Mg3Mn3Se2Te4 (P3m1)

Mg3Mn3Se2Te4 was modelled from Mg3Cd3Se2Te4 (P3m1; itself made from CdTe by substitution) by replacing Cd by Mn.

How was it computed?
The geometry is from PBEsol (VASP, 500 eV cutoff) under symmetry constraints. Single-point runs followed with PBEsol+U+SOC (VASP; U = 3.9 eV on Mn d, U = 7.5 eV on Zn d). Values from the hybrid HSE06 (VASP) follow a separate relaxation.

Computing times, on virtual CPUs of a shared Intel Xeon server
Method | k-points | One run
PBEsol (VASP) | 6×6×1 | not given
PBEsol+U+SOC (VASP) | 6×6×1 | not given
TASK (GPAW) | 6×6×1 | 18 min on 6 CPUs
HSE12s (VASP) | 4×4×1 | not given
HSE06 (VASP) | 4×4×1 | not given
One run is the wall time to compute the 12-atom cell from scratch, at fixed geometry with those k-points, plus any analysis of its bands, orbitals and charges, which differs between methods. Semilocal runs correct the energies, forces and stresses of HSE06 (VASP) for a coarse k-mesh, and a single run's time leaves them out.

The formation energy's elemental references include antiferromagnetic fcc Mn. The HSE06 k-mesh is coarse, which can put its gap about 0.1 eV off. The spins were started parallel, and another order may lie lower.

Where are the atoms?
The crystal is trigonal (P3m1). Its primitive cell in POSCAR format:
Mg3Mn3Se2Te4
1.0
4.3842 0 0
-2.1921 3.7968 0
0 0 21.3195
Mg Se Mn Te
3 2 3 4
Direct
0.6667 0.3333 0.1573
0.3333 0.6667 0.3378
0.6667 0.3333 0.4906
0.3333 0.6667 0.1258
0.3333 0.6667 0.4584
0.3333 0.6667 0.0089
0.3333 0.6667 0.6659
0.6667 0.3333 0.837
0.6667 0.3333 0.2885
0.6667 0.3333 0.6224
0.3333 0.6667 0.7931
0.6667 0.3333 0.9643

What is known of its stability?
At 0 K, PBEsol finds no imaginary vibration at the zone centre.

What does the calculation predict?
Property | Method and value
Band gap (eV) | PBEsol gives 0.00, HSE06 gives 1.59, PBEsol+U+SOC gives 0.59
Formation energy (eV/atom) | PBEsol gives −0.460, HSE06 gives −0.984
Spin moment per atom (μB) | PBEsol gives 1.24, HSE06 gives 1.25, PBEsol+U+SOC gives 1.25
Volume per atom (Å³) | PBEsol gives 29.57, HSE06 gives 30.77

It has no band gap in PBEsol.